Computed properties of Rh4Co4Hg4Al3Ga (P-43m)

Rh4Co4Hg4Al3Ga was built from RhCoZnAl (F-43m) by replacing Zn by Hg, then replacing 25% of the Al by Ga in an ordered pattern.

How was it computed?
The geometry is from PBEsol (GPAW, 650 eV cutoff) under symmetry constraints. Values from the machine-learned potential MACE-MPA-0 follow a separate relaxation.

Computing times, on virtual CPUs of a shared AMD EPYC server
Method | k-points | One run
PBEsol (GPAW) | 6×6×6 | 3.2 min on 8 CPUs
MACE-MPA-0 | n/a | under 1 s on 1 CPU
One run is the wall time to compute the 16-atom cell from scratch, at fixed geometry with those k-points, plus any analysis of its bands, orbitals and charges, which differs between methods.

The density of states is a broadened average over interpolated bands, and can be 20% or more from the value at the Fermi level itself. The spins were started parallel, and another order may lie lower.

Where are the atoms?
The crystal is cubic (P-43m). Its primitive cell in POSCAR format:
Rh4Co4Hg4Al3Ga
1.0
0 0 -6.114
0 -6.114 0
-6.114 0 0
Ga Al Co Hg Rh
1 3 4 4 4
Direct
0.75 0.75 0.75
0.75 0.25 0.25
0.25 0.75 0.25
0.25 0.25 0.75
0.9995 0.9995 0.9995
0.9995 0.5005 0.5005
0.5005 0.9995 0.5005
0.5005 0.5005 0.9995
0.25 0.25 0.25
0.25 0.75 0.75
0.75 0.25 0.75
0.75 0.75 0.25
0.4999 0.4999 0.4999
0.4999 0.0001 0.0001
0.0001 0.4999 0.0001
0.0001 0.0001 0.4999

What does the calculation predict?
Property | PBEsol | MACE-MPA-0
Formation energy (eV/atom) | −0.113 | −0.071
Spin moment per atom (μB) | 0.05 | n/a
Volume per atom (Å³) | 14.28 | 14.97
Bulk modulus (GPa) | n/a | 166
Density of states within 0.4 eV of E_F (states/eV per atom) | 0.89 | n/a

It has no band gap in PBEsol, and the states at the Fermi level are mainly Co d and Rh d.

What is known of its stability?
At 0 K, MACE-MPA-0 finds no imaginary vibration at the zone centre.